Relaxed structures: NbV2C

In NbV2C, every Nb atom was replaced by Ti or Ta. Each began in the structure of NbV2C, and the atoms and the lattice relaxed within its symmetry.

NbV2C (Cmcm), relaxed in vdW-DF3-opt2 (Quantum ESPRESSO):
{"group": "Cmcm", "cell": {"a": 3.08, "b": 8.844, "c": 6.908}, "sites": [["C", "4c", 0, 0.2405, 0.25], ["Nb", "4c", 0, 0.0435, 0.75], ["V", "8f", 0, 0.344, 0.5567]]}

TaV2C (Cmcm), relaxed in PBEsol (our DFT code):
{"group": "Cmcm", "cell": {"a": 3.06, "b": 8.776, "c": 6.893}, "sites": [["C", "4c", 0, 0.2419, 0.25], ["Ta", "4c", 0, 0.0446, 0.75], ["V", "8f", 0, 0.3437, 0.5567]]}

TaV2C (Cmcm), relaxed in vdW-DF3-opt2 (Quantum ESPRESSO):
{"group": "Cmcm", "cell": {"a": 3.074, "b": 8.818, "c": 6.925}, "sites": [["C", "4c", 0, 0.2416, 0.25], ["Ta", "4c", 0, 0.0443, 0.75], ["V", "8f", 0, 0.3438, 0.5565]]}

TaV2C (Cmcm), relaxed in HSE06 (our DFT code):
{"group": "Cmcm", "cell": {"a": 3.058, "b": 8.825, "c": 6.905}, "sites": [["C", "4c", 0, 0.2429, 0.25], ["Ta", "4c", 0, 0.043, 0.75], ["V", "8f", 0, 0.3417, 0.5565]]}
